Tetragonal ZnCN2 from first principles

This crystal was derived from BeCN2 (I-4m2) by replacing Be by Zn.

Method
Structure relaxed by r2SCAN in our DFT code. Also run on that structure: the hybrid HSE06 (Quantum ESPRESSO) and RPA@r2SCAN (VASP). Relaxed separately: PBEsol (VASP).

Computing times, on virtual CPUs of a shared AMD EPYC server
Method | k-points | One run
r2SCAN (our DFT code) | 11×11×11 | 30 s on 1 CPU
PBEsol (VASP) | 11×11×11 | not given
r2SCAN-L (VASP) | 11×11×11 | not given
r2SCAN (our DFT code, second run) | 11×11×11 | 20 s on 1 CPU
M06-SX (VASP) | 6×6×6 | not given
HSE06 (Quantum ESPRESSO) | 6×6×6 | not given
RPA@r2SCAN (VASP) | n/a | not given
HSE06+BSE (VASP) | 13×13×13 | not given
One run is the wall time to compute the 4-atom cell from scratch, at fixed geometry with those k-points, plus any analysis of its bands, orbitals and charges, which differs between methods. The time of a method with +BSE in its name includes its semilocal bands and screening, but not the run whose gap it borrows. The RPA's time for a cell covers about twenty starts of its program, on the primitive cell and several k-meshes, which count as one run.

The formation energy's elemental references include diamond-cubic C. The RPA's numerical error is about 5 meV per atom in a crystal with a clear gap and 15 in one without, or at times three times that, so it doesn't resolve smaller differences.

Structure
The crystal is tetragonal (I-4m2). Its primitive cell in extended XYZ format, in Å:
4
Lattice="0 -3.3512 0 -3.3512 0 0 1.6756 -1.6756 -4.6263" pbc="T T T"
Zn 0 0 0
C 0 -1.676 -2.313
N 0 -1.676 -3.536
N 0 -1.676 -1.09

Zn has 4 N at 2.00 Å.

Properties
Property | Method and value
Band gap (eV) | r2SCAN gives 3.25, HSE06 gives 4.22, PBEsol gives 2.91
Formation energy (eV/atom) | r2SCAN gives −0.170, PBEsol gives −0.116, RPA@r2SCAN gives −0.059
Volume per atom (Å³) | r2SCAN gives 12.99, PBEsol gives 12.94
Mean static permittivity | r2SCAN gives 6.7, PBEsol gives 6.7
Bulk modulus (GPa) | PBEsol gives 89
Harmonic-mean electron mass (m_e) | r2SCAN gives 0.638, PBEsol gives 0.669

In r2SCAN the gap is indirect; the valence edge is mainly N p; the conduction edge is mainly Zn s and N s. Excitons were added by the Bethe-Salpeter equation (HSE06+BSE, in VASP), on r2SCAN bands moved rigidly to the gap of HSE06. In tests, such excitons' binding energies lay 10 to 90% above those of published calculations. The ions are held still. In a polar crystal their screening weakens the real binding, at times severalfold if it is well under 1 eV. The equation's k-mesh and limited bands can put its refractive index 5% off, or 10% near the absorption edge. HSE06's gap is often 1 to 3 eV too narrow in a wide-gap crystal, and about 1 eV in a thin film, which puts the excitons too low by as much, and an index up to 15% too high. In HSE06+BSE, the lowest direct exciton's binding energy is 0.66 eV, the lowest bright exciton's energy is 4.32 eV and the mean refractive index at 589 nm is 1.96. The binding energy counts from the smallest direct gap, and that exciton is dark or weak. The cohesive energies that follow leave out zero-point motion and spin-orbit coupling. Auxiliary-field quantum Monte Carlo (AFQMC, in our DFT code with VASP) gives a cohesive energy of 4.75 ± 0.05 eV/atom at the r2SCAN geometry, while PBEsol gives 5.26, r2SCAN gives 4.80, Hartree-Fock gives 2.78 and the RPA on Hartree-Fock's orbitals gives 4.33.

Experiment
A sample of this composition has been made, with a cell that fits I-42d (Becker et al., 2001).

Stability
At 0 K, r2SCAN finds no imaginary vibration at the zone centre.